Monoclinic TiMoSe4 from first principles

The starting structure is that of MoSe2 (P6_3/mmc), with 1/2 of the Mo replaced by Ti in one ordered arrangement.

Structure relaxed by r2SCAN+D3(BJ) in our DFT code. Also run on that structure: the hybrid HSE06+D3(BJ) (our DFT code) and the hybrid HSE03 (our DFT code). Relaxed separately: rVV10 (our DFT code).

Computing times, on virtual CPUs of a shared AMD EPYC server
Method | k-points | One run
r2SCAN+D3(BJ) (our DFT code) | 10×6×10 | 2.2 min on 4 CPUs
r2SCAN+D3(BJ) (VASP) | 10×6×10 | not given
rVV10 (our DFT code) | 10×6×10 | 2 min on 2 CPUs
MS1 (VASP) | 10×6×10 | not given
r2SCAN+rVV10 (our DFT code) | 10×6×10 | 72 s on 4 CPUs
HSE06+D3(BJ) (our DFT code) | 10×6×10 | 3.1 min on 16 CPUs
HSE03 (our DFT code) | 10×6×10 | 2.7 min on 16 CPUs
One run is the wall time to compute the 12-atom cell from scratch, at fixed geometry with those k-points, plus any analysis of its bands, orbitals and charges, which differs between methods.

HSE06+D3(BJ) tends to make a metal's bands too wide and its moments too large, so a GGA is often nearer to measurement. HSE03 tends to make a metal's bands too wide and its moments too large, so a GGA is often nearer to measurement. HSE03 is the screened hybrid HSE with about the range that was first printed for it, which is shorter than HSE06's. The density of states is a broadened average over interpolated bands, and can be 20% or more from the value at the Fermi level itself. The k-mesh alone can make changes of about 3% in the density of states, so its trend here is hardly resolved.

Method | Formation energy (eV/atom) | Volume per atom (Å³) | Density of states within 0.4 eV of E_F (states/eV per atom)
r2SCAN+D3(BJ) | −0.884 | 21.11 | 0.55
HSE06+D3(BJ) | n/a | n/a | 0.36
rVV10 | −0.713 | 21.94 | 0.66
HSE03 | n/a | n/a | 0.42

It has no band gap in r2SCAN+D3(BJ), and the states at the Fermi level are mainly Mo d, Se p and Ti d. It has none in HSE06+D3(BJ) or HSE03 either.

The crystal is monoclinic, C2/m (No. 12), with a = 26.196 Å, b = 3.361 Å, c = 5.905 Å, β = 102.9°. Its sites are Ti 4i (0.3750, 0, 0.054); Se 4i (0.5620, 0, 0.232), 4i (0.3121, 0, 0.642), 4i (0.0601, 0, 0.728), 4i (0.8104, 0, 0.144); Mo 4i (0.1248, 0, 0.464).